Relaxed structures: CdO

One point defect at a time was put into CdO: O vacancy; Cd vacancy; Cd interstitial. The perfect cell has 32 atoms. Its lattice was held, and the atoms relaxed.

A neutral O vacancy in CdO (F-43m), 32-atom cell, relaxed in PBE (VASP):
{"group": "I-43m", "cell": {"a": 10.309}, "sites": [["Cd", "8c", 0.1136, 0.1136, 0.1136], ["Cd", "24g", 0.1247, 0.3736, 0.3736], ["O", "6b", 0, 0, 0.5], ["O", "24g", 0.0019, 0.2461, 0.2461]]}

A neutral Cd interstitial in CdO (F-43m), 32-atom cell, relaxed in PBE (VASP):
{"group": "I-43m", "cell": {"a": 10.309}, "sites": [["Cd", "2a", 0, 0, 0], ["Cd", "8c", 0.2493, 0.2493, 0.7507], ["Cd", "12d", 0, 0.25, 0.5], ["Cd", "12e", 0, 0, 0.2739], ["O", "8c", 0.1252, 0.1252, 0.1252], ["O", "24g", 0.1207, 0.3712, 0.3712]]}
